Monoclinic BaVSi3O9 from first principles

The starting structure is that of BaTiSi3O9 (P-6c2), with Ti replaced by V.

VASP relaxed the atoms and the lattice in PBE+U, with PBE PAW potentials (O, Si, V_pv, Ba_sv_GW), a 520 eV cutoff, Gaussian smearing of 0.05 eV, U = 3.25 eV on V d and 4×4×2 k-points along the computed cell's own vectors. r2SCAN was run once at that geometry, with no U, from the same starting spins. The spins are collinear and spin–orbit coupling is left out, so no moment has an orbital part. An atom's moment is the part within a sphere round it, so the atoms' moments needn't add up to the cell's. In a test, such moments on V to Ni lay typically 0.2 to 0.4 μB from measured ordered moments. In a test, a search of spin orders like the one below ended with antiparallel spins for three in four known antiferromagnets, and with parallel ones for seven in eight ferromagnets.

Computing times, on virtual CPUs of a shared Intel Xeon server
Method | k-points | Work | Runs | Total CPU time
PBE+U (VASP) | 4×4×2 | 1 cell of 28 atoms, relaxed | 14 | 13 h
r2SCAN (VASP) | 4×4×2 | 1 cell of 28 atoms, fixed geometry | 1 | 2.2 h
A total includes any relaxation, mostly from another method's geometry, and further runs for band edges, spin states, other properties or references, whose cells and meshes can differ.

The PBE+U formation energy is against the pure elements, each relaxed by the same method but with no U on V. It includes the fitted corrections of Wang et al. (2021) that the Materials Project uses: −0.687 eV for each O and −1.700 eV for each V. In a test on known compounds, such values lay typically 0.05 eV per atom from measured enthalpies, and over 0.18 in one case of ten. It doesn't show whether the crystal is stable against other compounds.

The crystal is monoclinic, Cc (No. 9), with a = 11.574 Å, b = 6.713 Å, c = 9.859 Å, β = 90.8°. These and the sites are of the conventional cell, and the computed one has 28 atoms.

Element | Site | Position | Spin moment in PBE+U (μB) | Spin moment in r2SCAN (μB)
O | 4a | 0.2148, 0.1116, 0.8875 | −0.02 | −0.03
O | 4a | 0.3386, 0.2468, 0.1119 | 0.00 | 0.00
O | 4a | 0.4540, 0.1310, 0.8898 | 0.00 | 0.00
O | 4a | 0.4478, 0.1186, 0.6150 | −0.02 | −0.03
O | 4a | 0.2078, 0.1120, 0.6125 | 0.00 | 0.01
O | 4a | 0.2954, 0.5672, 0.2507 | 0.00 | 0.00
O | 4a | 0.1351, 0.2791, 0.2460 | 0.00 | 0.00
O | 4a | 0.0706, 0.6618, 0.2553 | 0.00 | 0.00
O | 4a | 0.3384, 0.2420, 0.3878 | 0.00 | 0.01
Si | 4a | 0.2763, 0.3207, 0.2499 | 0.00 | 0.00
Si | 4a | 0.0220, 0.4305, 0.2534 | 0.00 | 0.00
Si | 4a | 0.2035, 0.2448, 0.7488 | 0.00 | 0.00
V | 4a | 0.3338, 0.0042, 0.0007 | 1.00 | 0.99
Ba | 4a | 0.4980, 0.5021, 0.0009 | 0.00 | 0.00

Property | Method and value
Net spin moment of the 28-atom cell | PBE+U gives 2.00 μB, r2SCAN gives 2.00 μB
Formation energy | PBE+U gives −3.166 eV/atom
Volume | PBE+U gives 13.68 Å³ per atom

In PBE+U the state given has parallel spins, and a gap at the computed k-points. Its spins started with sizes of 3 μB on V. The crystal was first relaxed from a start with parallel spins, and one other pattern of signs was then tried at that geometry. The first state was taken further. The other had antiparallel spins that cancel, and lay 64 meV per atom of V above it. An order that wasn't tried may lie lower. While the symmetry was kept, the lowest of these states had partly filled d levels and no gap. So it was relaxed again with no symmetry, which lets the d orbitals fill otherwise. That lowered it by 32 meV per atom, and gave the structure and values here. The orders weren't compared again. Any distortions of under 0.02 Å were then averaged out. The crystal started in the space group P-6c2 and ended in Cc. That change may belong to this one state at 0 K, and need not be seen in a sample.